Crystal record: Ta2VCo3 (R-3m)

This crystal was derived from Ta2VFe3 (R-3m) by replacing Fe by Co.

Method
We optimised the atoms and lattice with plane-wave r2SCAN in our DFT code, keeping the symmetry. For comparison we relaxed it with the hybrid HSE06 (our DFT code), PBEsol (our DFT code) and the machine-learned potential PET-OMat-S.

Computing times, on virtual CPUs of a shared AMD EPYC server
Method | k-points | One run
r2SCAN (our DFT code) | 9×9×9 | 42 s on 1 CPU
PBEsol (our DFT code) | 9×9×9 | 32 s on 1 CPU
r2SCAN+SOC (VASP) | 9×9×9 | not given
r2SCAN+rVV10 (VASP) | 9×9×9 | not given
r2SCAN-L (VASP) | 9×9×9 | not given
HSE06 (our DFT code) | 7×7×7 | 31 s on 4 CPUs
HSE12s (our DFT code) | 7×7×7 | 35 s on 4 CPUs
PET-OMat-S | n/a | under 1 s on 1 CPU
PBEsol+DMFT (w2dynamics) | 8×8×8 | not given
One run is the wall time to compute the 6-atom cell from scratch, at fixed geometry with those k-points, plus any analysis of its bands, orbitals and charges, which differs between methods. DMFT's k-points and times are for primitive cells, which can have fewer atoms, and one run covers its bands and all the iterations of its loop.

The properties listed below are for a state with no moment on Co. HSE06 tends to make a metal's bands too wide and its moments too large, so a GGA is often nearer to measurement. The density of states is a broadened average over interpolated bands, and can be 20% or more from the value at the Fermi level itself.

Structure
The crystal is trigonal (R-3m). Its primitive cell in extended XYZ format, in Å:
6
Lattice="2.4358 1.4063 3.7717 -2.4358 1.4063 3.7717 0 -2.8126 3.7717" pbc="T T T"
V 0 0 0
Co 0 -1.406 1.886
Co 1.218 0.703 1.886
Co -1.218 0.703 1.886
Ta 0 0 4.228
Ta 0 0 7.087

Properties
Property | r2SCAN | HSE06 | PBEsol | PET-OMat-S
Formation energy (eV/atom) | −0.179 | 0.052 | −0.312 | −0.265
Volume per atom (Å³) | 12.92 | 12.82 | 12.75 | 13.20
Bulk modulus (GPa) | n/a | 263 | 260 | 210
Density of states within 0.4 eV of E_F (states/eV per atom) | 1.00 | 0.60 | 1.08 | n/a
Shear modulus (GPa) | n/a | 128 | 128 | 96
Debye temperature from elasticity (K) | n/a | 450 | 449 | 392

It has no band gap in r2SCAN, and the states at the Fermi level are mainly Co d and Ta d. It has none in HSE06 or HSE12s either. Dynamical mean-field theory (PBEsol+DMFT in w2dynamics; U = 7.3 eV and J = 0.88 eV on Co d; U = 4.9 eV and J = 0.64 eV on V d) describes the paramagnet at 600 K. Such results depend on U and J. The paramagnet is a Fermi liquid. It has a mass enhancement of 1.2 and no large unscreened d moment.

Stability
At 0 K, r2SCAN finds no imaginary vibration at the zone centre.